Relaxed structures: GeSSe

A uniaxial stress strained GeSSe along [11-20]. Positive strain is tensile. The atoms and the rest of the lattice relaxed, so that the only stress is the imposed one.

GeSSe (P3m1), -2% uniaxial strain along [11-20], relaxed in PBE+D3(BJ):
{"group": "Cm", "cell": {"a": 6.115, "b": 3.432, "c": 11.807, "beta": 90.18}, "sites": [["Ge", "2a", 0.0056, 0, 0.8743], ["Ge", "2a", 0.3279, 0, 0.3755], ["S", "2a", 0.1723, 0.5, 0.9914], ["S", "2a", 0.339, 0, 0.7574], ["Se", "2a", 0.1589, 0.5, 0.507], ["Se", "2a", 0.4963, 0.5, 0.2444]]}

GeSSe (P3m1), -1% uniaxial strain along [11-20], relaxed in PBE+D3(BJ):
{"group": "Cm", "cell": {"a": 6.09, "b": 3.467, "c": 11.762, "beta": 90.11}, "sites": [["Ge", "2a", 0.0025, 0, 0.8743], ["Ge", "2a", 0.3309, 0, 0.3755], ["S", "2a", 0.1692, 0.5, 0.9917], ["S", "2a", 0.3359, 0, 0.7572], ["Se", "2a", 0.1632, 0.5, 0.5072], ["Se", "2a", 0.4983, 0.5, 0.244]]}

GeSSe (P3m1), +1% uniaxial strain along [11-20], relaxed in PBE+D3(BJ):
{"group": "Cm", "cell": {"a": 6.04, "b": 3.537, "c": 11.71, "beta": 90.08}, "sites": [["Ge", "2a", 0.0017, 0, 0.8744], ["Ge", "2a", 0.1651, 0.5, 0.3754], ["S", "2a", 0.1686, 0.5, 0.7572], ["S", "2a", 0.335, 0, 0.9919], ["Se", "2a", 0.3305, 0, 0.5072], ["Se", "2a", 0.4992, 0.5, 0.2439]]}

GeSSe (P3m1), +2% uniaxial strain along [11-20], relaxed in PBE+D3(BJ):
{"group": "Cm", "cell": {"a": 6.013, "b": 3.572, "c": 11.682, "beta": 90.2}, "sites": [["Ge", "2a", 0.0058, 0, 0.8743], ["Ge", "2a", 0.1611, 0.5, 0.3754], ["S", "2a", 0.1726, 0.5, 0.7571], ["S", "2a", 0.339, 0, 0.9919], ["Se", "2a", 0.3255, 0, 0.5074], ["Se", "2a", 0.4961, 0.5, 0.2438]]}

GeSSe (P3m1), +2% uniaxial strain along [11-20], other dimensions held, relaxed in PBE+D3(BJ):
{"group": "Cm", "cell": {"a": 6.065, "b": 3.572, "c": 11.737, "beta": 90.0}, "sites": [["Ge", "2a", 0.0022, 0, 0.1255], ["Ge", "2a", 0.1646, 0.5, 0.6247], ["S", "2a", 0.1698, 0.5, 0.242], ["S", "2a", 0.3349, 0, 0.0088], ["Se", "2a", 0.3292, 0, 0.4936], ["Se", "2a", 0.4993, 0.5, 0.7554]]}
